Tetragonal HfTa5Sn2 from first principles

This crystal was derived from Nb3Sn (Pm-3n) by replacing Nb by Hf, then replacing 83.3% of the Hf by Ta in an ordered pattern.

Structure relaxed by r2SCAN in our DFT code. Relaxed separately: PBEsol (our DFT code), the machine-learned potential PET-OMat-S and mBEEF (VASP).

Computing times, on virtual CPUs of a shared AMD EPYC server
Method | k-points | One run
r2SCAN (our DFT code) | 7×7×7 | 75 s on 1 CPU
PBEsol (our DFT code) | 7×7×7 | 47 s on 1 CPU
r2SCAN+D3(BJ)+SOC (our DFT code) | 7×7×7 | 98 s on 2 CPUs
mBEEF (VASP) | 7×7×7 | not given
PET-OMat-S | n/a | under 1 s on 1 CPU
One run is the wall time to compute the 8-atom cell from scratch, at fixed geometry with those k-points, plus any analysis of its bands, orbitals and charges, which differs between methods.

mBEEF is a meta-GGA that was fitted to molecules, solids and adsorption together. The density of states is a broadened average over interpolated bands, and can be 20% or more from the value at the Fermi level itself.

The crystal is tetragonal (P-4m2). Its primitive cell in POSCAR format:
HfTa5Sn2
1.0
5.3388 0 0
0 5.3388 0
0 0 5.3289
Ta Hf Sn
5 1 2
Direct
0.2511 0 0.5043
0.7489 0 0.5043
0.5 0.7511 0.9957
0.5 0.2489 0.9957
0 0.5 0.75
0 0.5 0.25
0 0 0.0008
0.5 0.5 0.4992

At 0 K, r2SCAN finds no imaginary vibration at the zone centre, though PBEsol finds it unstable against strain. Its r2SCAN energy of mixing from Hf3Sn and Ta3Sn in the Pm-3n structure is +34 meV/atom.

Formation energy (eV/atom): r2SCAN gives −0.071, PBEsol gives −0.081, PET-OMat-S gives −0.041, mBEEF gives −0.083
Volume per atom (Å³): r2SCAN gives 18.99, PBEsol gives 18.61, PET-OMat-S gives 19.24, mBEEF gives 18.36
Bulk modulus (GPa): PET-OMat-S gives 159
Density of states within 0.4 eV of E_F (states/eV per atom): r2SCAN gives 1.03, PBEsol gives 1.10, mBEEF gives 1.06

It has no band gap in r2SCAN, and the states at the Fermi level are mainly Ta d.